Orthorhombic Mn6Fe3Co2Ge from first principles

Mn6Fe3Co2Ge was modelled from Mn6Co5Ge (Cmmm) by replacing 60% of the Co by Fe in an ordered pattern.

We optimised the atoms and lattice with plane-wave PBEsol in VASP, keeping the symmetry. We then ran r2SCAN (VASP) on the result. For comparison we relaxed it with the machine-learned potential PET-OMat-S.

Computing times, on virtual CPUs of a shared Intel Xeon server
Method | k-points | One run
PBEsol (VASP) | 8×8×6 | 3.4 min on 16 CPUs
r2SCAN (VASP) | 8×8×6 | 30 min on 16 CPUs
PET-OMat-S | n/a | under 1 s on 1 CPU
One run is the wall time to compute the 12-atom cell from scratch, at fixed geometry with those k-points, plus any analysis of its bands, orbitals and charges, which differs between methods.

The formation energy's elemental references include antiferromagnetic fcc Mn. The density of states is a broadened average over interpolated bands, and can be 20% or more from the value at the Fermi level itself. The spins were started parallel, and another order may lie lower.

The crystal is orthorhombic (Cmmm). Its primitive cell in POSCAR format:
Mn6Fe3Co2Ge
1.0
1.9877 -5.9746 0
1.9877 5.9746 0
0 0 5.6606
Mn Fe Co Ge
6 3 2 1
Direct
0 0 0.2375
0 0 0.7625
0.6698 0.3302 0.2488
0.3302 0.6698 0.7512
0.3302 0.6698 0.2488
0.6698 0.3302 0.7512
0.5 0.5 0
0.8363 0.1637 0.5
0.1637 0.8363 0.5
0.8333 0.1667 0
0.1667 0.8333 0
0.5 0.5 0.5

At 0 K, PET-OMat-S finds no imaginary vibration at the zone centre. In PBEsol it is unstable against its elements.

Property | Method and value
Formation energy (eV/atom) | PBEsol gives 0.021, PET-OMat-S gives −0.027
Spin moment per atom (μB) | PBEsol gives 1.76, r2SCAN gives 1.85
Volume per atom (Å³) | PBEsol gives 11.20, PET-OMat-S gives 11.72
Bulk modulus (GPa) | PET-OMat-S gives 130
Density of states within 0.4 eV of E_F (states/eV per atom) | PBEsol gives 1.03, r2SCAN gives 0.67

It has no band gap in PBEsol, and the states at the Fermi level are mainly Mn d and Fe d.